Relaxed structures: NaLiTiMoO6

In NaLiTiMoO6, every Ti atom was replaced by Zr, Sn or Hf. Each began in the structure of NaLiTiMoO6, and the atoms and the lattice relaxed within its symmetry.

NaLiZrMoO6 (R3), held on the lattice of NaLiTiMoO6, relaxed in PBEsol (VASP):
{"group": "R3", "cell": {"a": 5.266, "c": 13.471}, "sites": [["Li", "3a", 0, 0, 0.7873], ["Mo", "3a", 0, 0, 0.9977], ["Na", "3a", 0, 0, 0.2616], ["O", "9b", 0.0129, 0.382, 0.7318], ["O", "9b", 0.0869, 0.726, 0.5685], ["Zr", "3a", 0, 0, 0.496]]}
